Relaxed structures: CdHgZn2Se4

Biaxial strain was applied to CdHgZn2Se4 in the (11-20) plane. Positive strain is tensile. The atoms and the rest of the lattice relaxed, so that the only stress is the imposed one.

CdHgZn2Se4 (P3m1), relaxed in PBE (VASP):
{"group": "P3m1", "cell": {"a": 4.218, "c": 13.944}, "sites": [["Cd", "1b", "1/3", "2/3", 0.4976], ["Hg", "1b", "1/3", "2/3", 0.9955], ["Se", "1a", 0, 0, 0.0739], ["Se", "1b", "1/3", "2/3", 0.3059], ["Se", "1b", "1/3", "2/3", 0.8034], ["Se", "1c", "2/3", "1/3", 0.5717], ["Zn", "1a", 0, 0, 0.2521], ["Zn", "1c", "2/3", "1/3", 0.7498]]}

CdHgZn2Se4 (P3m1), -1% biaxial strain in the (11-20) plane, relaxed in PBE (VASP):
{"group": "Cm", "cell": {"a": 7.233, "b": 4.26, "c": 13.805, "beta": 90.0}, "sites": [["Cd", "2a", 0.3352, 0, 0.498], ["Hg", "2a", 0.3316, 0, 0.996], ["Se", "2a", 0.1718, 0.5, 0.5714], ["Se", "2a", 0.3323, 0, 0.8028], ["Se", "2a", 0.3344, 0, 0.3054], ["Se", "2a", 0.4948, 0.5, 0.0735], ["Zn", "2a", 0.1674, 0.5, 0.7504], ["Zn", "2a", 0.4993, 0.5, 0.2525]]}

CdHgZn2Se4 (P3m1), +1% biaxial strain in the (11-20) plane, relaxed in PBE (VASP):
{"group": "Cm", "cell": {"a": 7.379, "b": 4.179, "c": 14.083, "beta": 90.0}, "sites": [["Cd", "2a", 0.1679, 0.5, 0.5027], ["Hg", "2a", 0.1658, 0.5, 0.0049], ["Se", "2a", 0.1657, 0.5, 0.1961], ["Se", "2a", 0.1674, 0.5, 0.6936], ["Se", "2a", 0.3376, 0, 0.4279], ["Se", "2a", 0.4958, 0.5, 0.9258], ["Zn", "2a", 0.3339, 0, 0.2507], ["Zn", "2a", 0.4992, 0.5, 0.7484]]}

CdHgZn2Se4 (P3m1), +2% biaxial strain in the (11-20) plane, relaxed in PBE (VASP):
{"group": "Cm", "cell": {"a": 7.452, "b": 4.143, "c": 14.223, "beta": 90.0}, "sites": [["Cd", "2a", 0.1688, 0.5, 0.5029], ["Hg", "2a", 0.1654, 0.5, 0.0052], ["Se", "2a", 0.1648, 0.5, 0.1957], ["Se", "2a", 0.168, 0.5, 0.6931], ["Se", "2a", 0.3411, 0, 0.4276], ["Se", "2a", 0.4923, 0.5, 0.9255], ["Zn", "2a", 0.3342, 0, 0.2512], ["Zn", "2a", 0.4987, 0.5, 0.7488]]}

CdHgZn2Se4 (P3m1), +2% biaxial strain in the (11-20) plane, other dimensions held, relaxed in PBE (VASP):
{"group": "Cm", "cell": {"a": 7.452, "b": 4.218, "c": 14.223, "beta": 90.0}, "sites": [["Cd", "2a", 0.1676, 0.5, 0.5022], ["Hg", "2a", 0.1662, 0.5, 0.0045], ["Se", "2a", 0.1657, 0.5, 0.1959], ["Se", "2a", 0.1673, 0.5, 0.6934], ["Se", "2a", 0.3372, 0, 0.4281], ["Se", "2a", 0.4961, 0.5, 0.9261], ["Zn", "2a", 0.3335, 0, 0.251], ["Zn", "2a", 0.4996, 0.5, 0.7487]]}
